Computed properties of BeVN2 (P63/mmc)

BeVN2 was built from BeMnN2 (P63/mmc; itself made from MgMoN2 by substitution) by replacing Mn by V.

How was it computed?
We optimised the atoms and lattice with plane-wave PBEsol in Quantum ESPRESSO, keeping the symmetry. For comparison we relaxed it with the machine-learned potential MACE-MPA-0.

Computing times, on virtual CPUs of a shared Intel Xeon server
Method | k-points | One run
PBEsol (Quantum ESPRESSO) | 18×18×4 | 2.5 min on 4 CPUs
MACE-MPA-0 | n/a | under 1 s on 1 CPU
One run is the wall time to compute the 8-atom cell from scratch, at fixed geometry with those k-points, plus any analysis of its bands, orbitals and charges, which differs between methods.

A machine-learned potential finds that this structure, once disturbed, distorts and gains at least 74 meV per atom. The density of states is a broadened average over interpolated bands, and can be 20% or more from the value at the Fermi level itself. Bulk BeVN2 was computed with parallel spins. At its relaxed geometry under PBEsol, the lower of two antiparallel starts ends within 15 meV per magnetic atom, so the true order is left open.

Where are the atoms?
The crystal is hexagonal (P63/mmc). Its primitive cell in POSCAR format:
BeVN2
1.0
2.7197 0 0
-1.3598 2.3553 0
0 0 9.3157
Be N V
2 4 2
Direct
0 0 0
0 0 0.5
0.3333 0.6667 0.1187
0.3333 0.6667 0.3813
0.6667 0.3333 0.6187
0.6667 0.3333 0.8813
0.6667 0.3333 0.25
0.3333 0.6667 0.75

What does the calculation predict?
Property | Method and value
Formation energy (eV/atom) | PBEsol gives −0.938, MACE-MPA-0 gives −0.725
Spin moment per atom (μB) | PBEsol gives 0.14
Volume per atom (Å³) | PBEsol gives 7.46, MACE-MPA-0 gives 7.58
Bulk modulus (GPa) | MACE-MPA-0 gives 249
Density of states at E_F (states/eV per atom) | PBEsol gives 0.44

It has no band gap in PBEsol, and the states at the Fermi level are mainly V d.

What is known of its stability?
At 0 K, MACE-MPA-0 finds it unstable, with imaginary vibration at the zone centre (down to 126i cm⁻¹).